Relaxed structures: RuIrCu2Al8

One point defect at a time was put into RuIrCu2Al8: Cu vacancy (next to 8 Al and 2 Ir); Ir vacancy. The perfect cell has 48 atoms. Its lattice was held, and the atoms relaxed.

RuIrCu2Al8 (P422), relaxed in r2SCAN:
{"group": "P422", "cell": {"a": 5.969, "c": 5.07}, "sites": [["Al", "8p", 0.1734, 0.3298, 0.7503], ["Cu", "1a", 0, 0, 0], ["Cu", "1c", 0.5, 0.5, 0], ["Ir", "1b", 0, 0, 0.5], ["Ru", "1d", 0.5, 0.5, 0.5]]}

RuIrCu2Al8 (P422), relaxed in PBEsol:
{"group": "P422", "cell": {"a": 5.975, "c": 5.053}, "sites": [["Al", "8p", 0.171, 0.3322, 0.7494], ["Cu", "1a", 0, 0, 0], ["Cu", "1c", 0.5, 0.5, 0], ["Ir", "1b", 0, 0, 0.5], ["Ru", "1d", 0.5, 0.5, 0.5]]}

A neutral Cu vacancy (next to 8 Al and 2 Ir) in RuIrCu2Al8 (P422), 48-atom cell, relaxed in r2SCAN:
{"group": "I422", "cell": {"a": 11.939, "c": 10.141}, "sites": [["Al", "16k", 0.0866, 0.3348, 0.6242], ["Al", "16k", 0.0871, 0.1655, 0.3764], ["Al", "16k", 0.0879, 0.1569, 0.8756], ["Al", "16k", 0.0881, 0.3357, 0.1256], ["Cu", "2b", 0, 0, 0.5], ["Cu", "4c", 0, 0.5, 0], ["Cu", "8g", 0.2479, 0.2479, 0], ["Ir", "4d", 0, 0.5, 0.25], ["Ir", "4e", 0, 0, 0.2499], ["Ru", "8j", 0.2491, 0.2509, 0.75]]}

A neutral Cu vacancy (next to 8 Al and 2 Ir) in RuIrCu2Al8 (P422), 48-atom cell, relaxed in PBEsol:
{"group": "I422", "cell": {"a": 11.949, "c": 10.106}, "sites": [["Al", "16k", 0.0858, 0.3338, 0.6248], ["Al", "16k", 0.0859, 0.1665, 0.3757], ["Al", "16k", 0.0864, 0.3342, 0.1259], ["Al", "16k", 0.0865, 0.1586, 0.8756], ["Cu", "2b", 0, 0, 0.5], ["Cu", "4c", 0, 0.5, 0], ["Cu", "8g", 0.2482, 0.2482, 0], ["Ir", "4d", 0, 0.5, 0.25], ["Ir", "4e", 0, 0, 0.2498], ["Ru", "8j", 0.2494, 0.2506, 0.75]]}

A neutral Ir vacancy in RuIrCu2Al8 (P422), 48-atom cell, relaxed in r2SCAN:
47
Lattice="-5.9694 -5.9694 -5.0705 5.9694 5.9694 -5.0705 5.9694 -5.9694 -5.0705" pbc="T T T"
Ru 3.176 -3.169 -12.671
Al 1.87 -6.878 -11.378
Al 4.126 -5.069 -11.368
Al 4.939 -1.895 -11.361
Al 6.946 -4.02 -11.321
Cu 2.917 -8.896 -10.139
Cu 3.058 -3.056 -10.131
Cu 8.889 -2.931 -10.138
Cu 0.099 -0.117 -10.02
Al 9.972 -0.984 -8.957
Al -0.9 -10.101 -8.905
Al 0.906 -7.834 -8.901
Al 4.078 -7.006 -8.9
Al 1.956 -4.975 -8.9
Al 5.065 -4.135 -8.884
Al 6.866 -1.879 -8.896
Al 7.873 1.033 -8.912
Al -1.098 -3.834 -8.804
Al 1.115 -2.063 -8.844
Al 3.901 -1.026 -8.781
Al 1.95 1.031 -8.796
Ru 2.793 -8.826 -7.602
Ir -0.082 -5.868 -7.605
Ru 3.139 -3.13 -7.601
Ru 8.813 -2.806 -7.605
Ir 5.874 0.089 -7.6
Al -3.887 -7.091 -6.359
Al -2.096 -4.85 -6.381
Al 1.034 -3.895 -6.424
Al -1.044 -1.957 -6.414
Al 2.068 -1.11 -6.351
Al 3.836 1.094 -6.398
Al 7.042 2.02 -6.397
Al 4.907 3.942 -6.384
Al 1.88 -6.873 -6.309
Al 4.126 -5.068 -6.319
Al 6.998 -4.094 -6.309
Al 4.983 -1.948 -6.302
Cu 0.106 -0.111 -5.184
Cu -0.128 -5.833 -5.067
Cu 3.063 -3.055 -5.071
Cu 5.84 0.139 -5.067
Al -1.13 -3.878 -3.755
Al 1.128 -2.084 -3.774
Al 3.953 -1.063 -3.735
Al 2.021 1.044 -3.75
Ir 0.105 -0.12 -2.532

A neutral Ir vacancy in RuIrCu2Al8 (P422), 48-atom cell, relaxed in PBEsol:
47
Lattice="-5.9747 -5.9747 -5.053 5.9747 5.9747 -5.053 5.9747 -5.9747 -5.053" pbc="T T T"
Ru 3.138 -3.137 -12.629
Al 1.912 -6.901 -11.345
Al 4.1 -5.047 -11.335
Al 6.961 -4.019 -11.293
Al 4.957 -1.934 -11.334
Cu 2.944 -8.922 -10.102
Cu 3.031 -3.034 -10.1
Cu 8.919 -2.948 -10.103
Cu 0.077 -0.085 -9.991
Al -0.929 -10.078 -8.871
Al 0.924 -7.887 -8.859
Al 4.05 -6.993 -8.862
Al 1.971 -4.98 -8.866
Al 5.046 -4.085 -8.852
Al 6.896 -1.923 -8.858
Al 9.99 -0.99 -8.912
Al 7.911 1.017 -8.869
Al -1.077 -3.876 -8.786
Al 1.079 -2.042 -8.819
Al 3.915 -1.02 -8.766
Al 1.954 1.023 -8.773
Ru 2.835 -8.864 -7.575
Ir -0.056 -5.904 -7.577
Ru 3.097 -3.097 -7.576
Ru 8.859 -2.839 -7.577
Ir 5.905 0.056 -7.575
Al -2.079 -4.884 -6.357
Al 1.02 -3.914 -6.386
Al -1.028 -1.957 -6.379
Al 3.875 1.074 -6.365
Al 7.013 2.029 -6.374
Al 4.943 3.946 -6.366
Al -3.911 -7.059 -6.345
Al 1.921 -6.899 -6.295
Al 4.082 -5.049 -6.3
Al 6.99 -4.054 -6.29
Al 4.98 -1.971 -6.285
Al 2.041 -1.08 -6.331
Cu 0.081 -0.081 -5.161
Cu 3.034 -3.032 -5.052
Cu -0.1 -5.873 -5.049
Cu 5.876 0.1 -5.049
Al 1.083 -2.066 -3.754
Al -1.093 -3.897 -3.742
Al 3.945 -1.038 -3.725
Al 2.025 1.028 -3.733
Ir 0.07 -0.074 -2.523
